Relaxed structures: SnGe4

One point defect at a time was put into SnGe4: Ge vacancy (site 5 of 5); Sn vacancy. The perfect cell has 30 atoms. Its lattice was held, and the atoms relaxed.

SnGe4 (Cm), relaxed in PBEsol (GPAW):
{"group": "Cm", "cell": {"a": 7.177, "b": 20.678, "c": 4.141, "beta": 125.23}, "sites": [["Ge", "2a", 0.0124, 0.5, 0.0122], ["Ge", "2a", 0.2478, 0.5, 0.7477], ["Ge", "4b", 0.0143, 0.2936, 0.0143], ["Ge", "4b", 0.2514, 0.2998, 0.7515], ["Ge", "4b", 0.4791, 0.4002, 0.9791], ["Sn", "4b", 0.25, 0.1031, 0.7502]]}

A neutral Ge vacancy (site 5 of 5) in SnGe4 (Cm), 30-atom cell, relaxed in PBEsol (GPAW):
29
Lattice="-4.1406 0 -5.8626 -8.2812 0 5.8626 2.0703 10.3388 2.9313" pbc="T T T"
Ge -4.129 0 -4.373
Ge -6.221 0 -2.957
Ge -2.064 8.303 -2.869
Sn -2.044 2.025 -1.608
Ge -6.206 6.223 -1.496
Ge -2.089 6.232 -1.478
Sn -6.36 2.095 -1.344
Ge -4.163 6.114 -0.05
Ge -8.259 6.101 -0.046
Ge -4.117 2.021 0.061
Ge 0.007 2.036 0.062
Ge -8.308 1.676 0.524
Sn 0.027 8.314 1.323
Ge -4.136 4.116 1.435
Ge -4.167 0 1.501
Ge -8.269 4.07 1.453
Ge -0.019 4.107 1.453
Sn -8.164 8.352 1.481
Sn -4.29 8.244 1.587
Ge -10.069 0 2.457
Ge -6.461 0 2.557
Ge -10.351 4.27 2.842
Ge -6.188 4.238 2.885
Ge -2.093 4.225 2.881
Ge -2.047 8.318 2.993
Ge -6.238 8.663 3.456
Sn -6.094 1.987 4.412
Ge -6.198 6.269 4.384
Ge -8.281 6.069 5.773

A neutral Sn vacancy in SnGe4 (Cm), 30-atom cell, relaxed in PBEsol (GPAW):
29
Lattice="-4.1406 0 -5.8626 -8.2812 0 5.8626 2.0703 10.3388 2.9313" pbc="T T T"
Ge -6.165 0.022 -2.971
Ge -2.649 8.298 -2.978
Sn -2.084 1.9 -1.56
Ge -6.155 6.306 -1.468
Ge -2.097 6.265 -1.523
Ge -2.072 10.29 -1.474
Sn -6.179 2.131 -1.395
Ge -8.298 6.141 -0.112
Ge -4.1 6.069 -0.057
Ge -0.038 6.554 -0.009
Ge -0.036 9.776 0.046
Ge -8.316 2.041 0.149
Ge -0.028 2.115 0.13
Ge -4.074 2.045 0.187
Ge -8.3 4.164 1.43
Ge -0.023 4.338 1.397
Ge -4.108 4.156 1.515
Sn -8.482 8.213 1.545
Sn -3.901 8.218 1.503
Ge -10.37 4.224 2.852
Ge -6.237 4.27 2.859
Ge -2.029 4.3 2.917
Ge -1.515 8.289 2.9
Ge -6.167 8.279 2.983
Sn -6.233 2.096 4.369
Ge -6.262 6.248 4.398
Ge -6.28 10.281 4.448
Ge -2.01 10.256 4.41
Ge -4.152 10.27 5.752
